Relaxed structures: MgHf2Ir3

Films of MgHf2Ir3 with (110) faces were cut to different thicknesses. Each has the bulk's composition, and bare surfaces. The in-plane lattice was held at the bulk's, and all atoms relaxed.

MgHf2Ir3 (P4/mmm), relaxed in PBEsol:
{"group": "P4/mmm", "cell": {"a": 3.14, "c": 9.99}, "sites": [["Hf", "2g", 0, 0, 0.3231], ["Ir", "1d", 0.5, 0.5, 0.5], ["Ir", "2h", 0.5, 0.5, 0.1656], ["Mg", "1a", 0, 0, 0]]}

MgHf2Ir3 (P4/mmm), relaxed in r2SCAN+rVV10:
{"group": "P4/mmm", "cell": {"a": 3.136, "c": 10.047}, "sites": [["Hf", "2g", 0, 0, 0.3223], ["Ir", "1d", 0.5, 0.5, 0.5], ["Ir", "2h", 0.5, 0.5, 0.1644], ["Mg", "1a", 0, 0, 0]]}

The (110) surface of MgHf2Ir3 (P4/mmm), 4.4 Å film, relaxed in r2SCAN:
12
Lattice="10.0755 0 0 0 4.4536 0 0 0 15.22" pbc="T T F"
Hf 3.336 2.227 6.43
Hf 6.74 2.227 6.43
Mg 0 2.227 6.498
Ir 5.038 0 6.65
Ir 1.856 0 6.652
Ir 8.22 0 6.652
Ir 1.856 2.227 8.568
Ir 5.038 2.227 8.57
Ir 8.22 2.227 8.568
Mg 0 0 8.722
Hf 3.336 0 8.79
Hf 6.74 0 8.79

The (110) surface of MgHf2Ir3 (P4/mmm), 4.4 Å film, relaxed in PBEsol:
12
Lattice="9.9904 0 0 0 4.4403 0 0 0 15.22" pbc="T T F"
Hf 3.307 2.22 6.429
Hf 6.683 2.22 6.429
Mg 0 2.22 6.463
Ir 1.826 0 6.668
Ir 4.995 0 6.661
Ir 8.165 0 6.668
Ir 1.826 2.22 8.552
Ir 4.995 2.22 8.559
Ir 8.165 2.22 8.552
Mg 0 0 8.757
Hf 3.307 0 8.791
Hf 6.683 0 8.791

The (110) surface of MgHf2Ir3 (P4/mmm), 6.7 Å film, relaxed in r2SCAN:
18
Lattice="10.0755 0 0 0 4.4536 0 0 0 17.4401" pbc="T T F"
Mg 0 2.227 6.38
Hf 3.315 2.227 6.381
Hf 6.76 2.227 6.381
Ir 1.776 0 6.621
Ir 5.038 0 6.586
Ir 8.299 0 6.621
Mg 0 0 8.72
Hf 3.337 0 8.72
Hf 6.738 0 8.72
Ir 1.837 2.227 8.72
Ir 5.038 2.227 8.72
Ir 8.239 2.227 8.72
Ir 1.776 0 10.819
Ir 8.299 0 10.819
Ir 5.038 0 10.855
Mg 0 2.227 11.06
Hf 3.315 2.227 11.059
Hf 6.76 2.227 11.059

The (110) surface of MgHf2Ir3 (P4/mmm), 6.7 Å film, relaxed in PBEsol:
18
Lattice="9.9904 0 0 0 4.4403 0 0 0 17.4401" pbc="T T F"
Mg 0 2.22 6.359
Hf 3.283 2.22 6.397
Hf 6.708 2.22 6.397
Ir 1.753 0 6.631
Ir 4.995 0 6.595
Ir 8.238 0 6.631
Mg 0 0 8.72
Hf 3.311 0 8.72
Hf 6.68 0 8.72
Ir 1.812 2.22 8.72
Ir 4.995 2.22 8.72
Ir 8.178 2.22 8.72
Ir 1.753 0 10.81
Ir 4.995 0 10.845
Ir 8.238 0 10.81
Hf 3.283 2.22 11.043
Hf 6.708 2.22 11.043
Mg 0 2.22 11.081

The (110) surface of MgHf2Ir3 (P4/mmm), 8.9 Å film, relaxed in r2SCAN:
24
Lattice="10.0755 0 0 0 4.4536 0 0 0 19.6601" pbc="T T F"
Mg 0 2.227 6.348
Hf 3.333 2.227 6.333
Hf 6.742 2.227 6.333
Ir 1.77 0 6.613
Ir 5.038 0 6.6
Ir 8.305 0 6.613
Mg 0 0 8.707
Hf 3.306 0 8.673
Hf 6.77 0 8.673
Ir 1.763 2.227 8.696
Ir 5.038 2.227 8.651
Ir 8.313 2.227 8.696
Ir 1.763 0 10.964
Ir 5.038 0 11.009
Ir 8.313 0 10.964
Mg 0 2.227 10.953
Hf 3.306 2.227 10.987
Hf 6.77 2.227 10.987
Ir 1.77 2.227 13.047
Ir 8.305 2.227 13.047
Ir 5.038 2.227 13.06
Mg 0 0 13.312
Hf 3.333 0 13.328
Hf 6.742 0 13.328

The (110) surface of MgHf2Ir3 (P4/mmm), 8.9 Å film, relaxed in PBEsol:
24
Lattice="9.9904 0 0 0 4.4403 0 0 0 19.6601" pbc="T T F"
Mg 0 2.22 6.329
Hf 3.295 2.22 6.357
Hf 6.696 2.22 6.357
Ir 1.745 0 6.628
Ir 4.995 0 6.618
Ir 8.245 0 6.628
Mg 0 0 8.718
Hf 3.277 0 8.685
Hf 6.713 0 8.685
Ir 1.743 2.22 8.692
Ir 4.995 2.22 8.652
Ir 8.248 2.22 8.692
Mg 0 2.22 10.942
Ir 1.743 0 10.968
Ir 4.995 0 11.008
Ir 8.248 0 10.968
Hf 3.277 2.22 10.975
Hf 6.713 2.22 10.975
Ir 1.745 2.22 13.032
Ir 4.995 2.22 13.042
Ir 8.245 2.22 13.032
Mg 0 0 13.331
Hf 3.295 0 13.303
Hf 6.696 0 13.303

The (110) surface of MgHf2Ir3 (P4/mmm), 8.9 Å film, relaxed in r2SCAN+rVV10:
24
Lattice="10.0444 0 0 0 4.436 0 0 0 19.6601" pbc="T T F"
Mg 0 2.218 6.337
Hf 3.32 2.218 6.337
Hf 6.724 2.218 6.337
Ir 1.754 0 6.624
Ir 5.022 0 6.612
Ir 8.291 0 6.624
Mg 0 0 8.715
Hf 3.294 0 8.678
Hf 6.751 0 8.678
Ir 1.748 2.218 8.699
Ir 5.022 2.218 8.661
Ir 8.297 2.218 8.699
Mg 0 2.218 10.945
Ir 1.748 0 10.961
Ir 5.022 0 10.999
Ir 8.297 0 10.961
Hf 3.294 2.218 10.982
Hf 6.751 2.218 10.982
Ir 1.754 2.218 13.037
Ir 5.022 2.218 13.048
Ir 8.291 2.218 13.037
Mg 0 0 13.323
Hf 3.32 0 13.323
Hf 6.724 0 13.323
